Relaxed structures: ScTiSnN

In ScTiSnN, every Ti atom was replaced by Zr, Mo or Hf. Each began in the structure of ScTiSnN, and the atoms and the lattice relaxed within its symmetry.

ScTiSnN (P-3m1), relaxed in rev-vdW-DF2 (VASP):
{"group": "P-3m1", "cell": {"a": 3.221, "c": 13.902}, "sites": [["N", "1a", 0, 0, 0], ["N", "1b", 0, 0, 0.5], ["Sc", "2d", "1/3", "2/3", 0.0861], ["Sn", "2d", "1/3", "2/3", 0.7387], ["Ti", "2d", "1/3", "2/3", 0.4267]]}

ScTiSnN (P-3m1), relaxed in r2SCAN-L (VASP):
{"group": "P-3m1", "cell": {"a": 3.23, "c": 13.905}, "sites": [["N", "1a", 0, 0, 0], ["N", "1b", 0, 0, 0.5], ["Sc", "2d", "1/3", "2/3", 0.0863], ["Sn", "2d", "1/3", "2/3", 0.739], ["Ti", "2d", "1/3", "2/3", 0.4263]]}

ScTiSnN (P-3m1), relaxed in r2SCAN+SOC (our DFT code):
{"group": "P-3m1", "cell": {"a": 3.225, "c": 13.905}, "sites": [["N", "1a", 0, 0, 0], ["N", "1b", 0, 0, 0.5], ["Sc", "2d", "1/3", "2/3", 0.0862], ["Sn", "2d", "1/3", "2/3", 0.7387], ["Ti", "2d", "1/3", "2/3", 0.4267]]}

ScTiSnN (P-3m1), relaxed in HSE12+SOC (our DFT code):
{"group": "P-3m1", "cell": {"a": 3.208, "c": 13.837}, "sites": [["N", "1a", 0, 0, 0], ["N", "1b", 0, 0, 0.5], ["Sc", "2d", "1/3", "2/3", 0.0864], ["Sn", "2d", "1/3", "2/3", 0.7384], ["Ti", "2d", "1/3", "2/3", 0.4277]]}

ScZrSnN (P-3m1), relaxed in PBEsol (our DFT code):
{"group": "P-3m1", "cell": {"a": 3.261, "c": 14.492}, "sites": [["N", "1a", 0, 0, 0], ["N", "1b", 0, 0, 0.5], ["Sc", "2d", "1/3", "2/3", 0.0811], ["Sn", "2d", "1/3", "2/3", 0.7529], ["Zr", "2d", "1/3", "2/3", 0.4137]]}

ScZrSnN (P-3m1), relaxed in r2SCAN+SOC (our DFT code):
{"group": "P-3m1", "cell": {"a": 3.294, "c": 14.56}, "sites": [["N", "1a", 0, 0, 0], ["N", "1b", 0, 0, 0.5], ["Sc", "2d", "1/3", "2/3", 0.0814], ["Sn", "2d", "1/3", "2/3", 0.7529], ["Zr", "2d", "1/3", "2/3", 0.4134]]}

ScZrSnN (P-3m1), relaxed in HSE06 (our DFT code):
{"group": "P-3m1", "cell": {"a": 3.281, "c": 14.538}, "sites": [["N", "1a", 0, 0, 0], ["N", "1b", 0, 0, 0.5], ["Sc", "2d", "1/3", "2/3", 0.0815], ["Sn", "2d", "1/3", "2/3", 0.7525], ["Zr", "2d", "1/3", "2/3", 0.4144]]}

ScZrSnN (P-3m1), relaxed in HSE12+SOC (our DFT code):
{"group": "P-3m1", "cell": {"a": 3.278, "c": 14.509}, "sites": [["N", "1a", 0, 0, 0], ["N", "1b", 0, 0, 0.5], ["Sc", "2d", "1/3", "2/3", 0.0817], ["Sn", "2d", "1/3", "2/3", 0.7526], ["Zr", "2d", "1/3", "2/3", 0.4143]]}

ScMoSnN (P-3m1), relaxed in PBEsol (our DFT code):
{"group": "P-3m1", "cell": {"a": 3.246, "c": 13.557}, "sites": [["Mo", "2d", "1/3", "2/3", 0.4283], ["N", "1a", 0, 0, 0], ["N", "1b", 0, 0, 0.5], ["Sc", "2d", "1/3", "2/3", 0.0866], ["Sn", "2d", "1/3", "2/3", 0.7354]]}

ScMoSnN (P-3m1), relaxed in r2SCAN-L (VASP):
{"group": "P-3m1", "cell": {"a": 3.293, "c": 13.593}, "sites": [["Mo", "2d", "1/3", "2/3", 0.4286], ["N", "1a", 0, 0, 0], ["N", "1b", 0, 0, 0.5], ["Sc", "2d", "1/3", "2/3", 0.0872], ["Sn", "2d", "1/3", "2/3", 0.7353]]}

ScMoSnN (P-3m1), relaxed in r2SCAN+SOC (our DFT code):
{"group": "P-3m1", "cell": {"a": 3.283, "c": 13.576}, "sites": [["Mo", "2d", "1/3", "2/3", 0.4292], ["N", "1a", 0, 0, 0], ["N", "1b", 0, 0, 0.5], ["Sc", "2d", "1/3", "2/3", 0.0872], ["Sn", "2d", "1/3", "2/3", 0.7349]]}

ScMoSnN (P-3m1), relaxed in HSE06 (our DFT code):
{"group": "P-3m1", "cell": {"a": 3.264, "c": 13.56}, "sites": [["Mo", "2d", "1/3", "2/3", 0.43], ["N", "1a", 0, 0, 0], ["N", "1b", 0, 0, 0.5], ["Sc", "2d", "1/3", "2/3", 0.0875], ["Sn", "2d", "1/3", "2/3", 0.7345]]}

ScMoSnN (P-3m1), relaxed in HSE12+SOC (our DFT code):
{"group": "P-3m1", "cell": {"a": 3.262, "c": 13.522}, "sites": [["Mo", "2d", "1/3", "2/3", 0.4303], ["N", "1a", 0, 0, 0], ["N", "1b", 0, 0, 0.5], ["Sc", "2d", "1/3", "2/3", 0.0877], ["Sn", "2d", "1/3", "2/3", 0.7345]]}

ScHfSnN (P-3m1), relaxed in PBEsol (our DFT code):
{"group": "P-3m1", "cell": {"a": 3.239, "c": 14.414}, "sites": [["Hf", "2d", "1/3", "2/3", 0.414], ["N", "1a", 0, 0, 0], ["N", "1b", 0, 0, 0.5], ["Sc", "2d", "1/3", "2/3", 0.0819], ["Sn", "2d", "1/3", "2/3", 0.7512]]}

ScHfSnN (P-3m1), relaxed in rev-vdW-DF2 (VASP):
{"group": "P-3m1", "cell": {"a": 3.26, "c": 14.486}, "sites": [["Hf", "2d", "1/3", "2/3", 0.4141], ["N", "1a", 0, 0, 0], ["N", "1b", 0, 0, 0.5], ["Sc", "2d", "1/3", "2/3", 0.0821], ["Sn", "2d", "1/3", "2/3", 0.7512]]}

ScHfSnN (P-3m1), relaxed in r2SCAN+SOC (our DFT code):
{"group": "P-3m1", "cell": {"a": 3.267, "c": 14.469}, "sites": [["Hf", "2d", "1/3", "2/3", 0.414], ["N", "1a", 0, 0, 0], ["N", "1b", 0, 0, 0.5], ["Sc", "2d", "1/3", "2/3", 0.0823], ["Sn", "2d", "1/3", "2/3", 0.7508]]}

ScHfSnN (P-3m1), relaxed in HSE06 (our DFT code):
{"group": "P-3m1", "cell": {"a": 3.263, "c": 14.476}, "sites": [["Hf", "2d", "1/3", "2/3", 0.4145], ["N", "1a", 0, 0, 0], ["N", "1b", 0, 0, 0.5], ["Sc", "2d", "1/3", "2/3", 0.0822], ["Sn", "2d", "1/3", "2/3", 0.7513]]}

ScHfSnN (P-3m1), relaxed in HSE12+SOC (our DFT code):
{"group": "P-3m1", "cell": {"a": 3.259, "c": 14.442}, "sites": [["Hf", "2d", "1/3", "2/3", 0.4144], ["N", "1a", 0, 0, 0], ["N", "1b", 0, 0, 0.5], ["Sc", "2d", "1/3", "2/3", 0.0823], ["Sn", "2d", "1/3", "2/3", 0.7512]]}

ScZrSnN (P-3m1), held on the lattice of ScTiSnN, relaxed in r2SCAN (our DFT code):
{"group": "P-3m1", "cell": {"a": 3.224, "c": 13.91}, "sites": [["N", "1a", 0, 0, 0], ["N", "1b", 0, 0, 0.5], ["Sc", "2d", "1/3", "2/3", 0.0829], ["Sn", "2d", "1/3", "2/3", 0.7547], ["Zr", "2d", "1/3", "2/3", 0.4112]]}

ScZrSnN (P-3m1), held on the lattice of ScTiSnN, relaxed in PBEsol (our DFT code):
{"group": "P-3m1", "cell": {"a": 3.194, "c": 13.842}, "sites": [["N", "1a", 0, 0, 0], ["N", "1b", 0, 0, 0.5], ["Sc", "2d", "1/3", "2/3", 0.0827], ["Sn", "2d", "1/3", "2/3", 0.7548], ["Zr", "2d", "1/3", "2/3", 0.4114]]}

ScZrSnN (P-3m1), held on the lattice of ScTiSnN, relaxed in r2SCAN-L (VASP):
{"group": "P-3m1", "cell": {"a": 3.229, "c": 13.905}, "sites": [["N", "1a", 0, 0, 0], ["N", "1b", 0, 0, 0.5], ["Sc", "2d", "1/3", "2/3", 0.0831], ["Sn", "2d", "1/3", "2/3", 0.7547], ["Zr", "2d", "1/3", "2/3", 0.411]]}

ScZrSnN (P-3m1), held on the lattice of ScTiSnN, relaxed in r2SCAN+SOC (our DFT code):
{"group": "P-3m1", "cell": {"a": 3.225, "c": 13.904}, "sites": [["N", "1a", 0, 0, 0], ["N", "1b", 0, 0, 0.5], ["Sc", "2d", "1/3", "2/3", 0.083], ["Sn", "2d", "1/3", "2/3", 0.7547], ["Zr", "2d", "1/3", "2/3", 0.4112]]}

ScZrSnN (P-3m1), held on the lattice of ScTiSnN, relaxed in HSE06 (our DFT code):
{"group": "P-3m1", "cell": {"a": 3.212, "c": 13.871}, "sites": [["N", "1a", 0, 0, 0], ["N", "1b", 0, 0, 0.5], ["Sc", "2d", "1/3", "2/3", 0.0831], ["Sn", "2d", "1/3", "2/3", 0.7544], ["Zr", "2d", "1/3", "2/3", 0.4121]]}

ScZrSnN (P-3m1), held on the lattice of ScTiSnN, relaxed in HSE12+SOC (our DFT code):
{"group": "P-3m1", "cell": {"a": 3.208, "c": 13.838}, "sites": [["N", "1a", 0, 0, 0], ["N", "1b", 0, 0, 0.5], ["Sc", "2d", "1/3", "2/3", 0.0832], ["Sn", "2d", "1/3", "2/3", 0.7544], ["Zr", "2d", "1/3", "2/3", 0.412]]}
